Computed properties of PbZrO2Cl2 (P4mm)

PbZrO2Cl2 was derived from BaHfO2Cl2 (P4mm; itself made from LaOI by substitution) by replacing Hf by Zr, then replacing Ba by Pb.

Method
The geometry is from PBEsol (VASP, 520 eV cutoff) under symmetry constraints. Single-point runs followed with the hybrid HSE06@PBE (GPAW). Values from the machine-learned potential SevenNet-0 follow a separate relaxation.

Computing times, on virtual CPUs of a shared server
Method | k-points | One run
PBEsol (VASP) | 7×7×3 | not given
HSE06@PBE (GPAW) | 4×4×2 | 3.1 min on 2 CPUs
SevenNet-0 | n/a | under 1 s on 1 CPU
One run is the wall time to compute the 6-atom cell from scratch, at fixed geometry with those k-points, plus any analysis of its bands, orbitals and charges, which differs between methods.

A machine-learned potential finds that this structure, once disturbed, distorts and gains at least 141 meV per atom. Spin-orbit coupling is left out of the properties listed below, though the crystal holds Pb.

Structure
The crystal is tetragonal (P4mm). Its primitive cell in fractional coordinates:
a, b, c = 3.719, 3.719, 7.67 Å; α, β, γ = 90°, 90°, 90°
O 0 0.5 0.9694
O 0.5 0 0.9694
Cl 0.5 0.5 0.6553
Cl 0 0 0.3634
Pb 0.5 0.5 0.1876
Zr 0 0 0.8549

Zr has 4 Cl at 3.04 and 4 O at 2.06 Å.

Properties
Property | Method and value
Band gap (eV) | PBEsol gives 1.96, HSE06@PBE gives 3.31
Formation energy (eV/atom) | PBEsol gives −2.100, SevenNet-0 gives −2.031
Volume per atom (Å³) | PBEsol gives 17.68, SevenNet-0 gives 21.32
Harmonic-mean electron mass (m_e) | PBEsol gives 1.176
Harmonic-mean hole mass (m_e) | PBEsol gives 0.74
Long-wavelength refractive index | PBEsol gives 2.41
Highest TO phonon at Γ (cm⁻¹) | PBEsol gives 524, SevenNet-0 gives 523

In PBEsol the gap is indirect; the valence edge is mainly Cl p, Pb s and O p; the conduction edge is mainly Zr d.

Stability
At 0 K, PBEsol finds it unstable, with imaginary vibration at the zone centre (down to 71i cm⁻¹).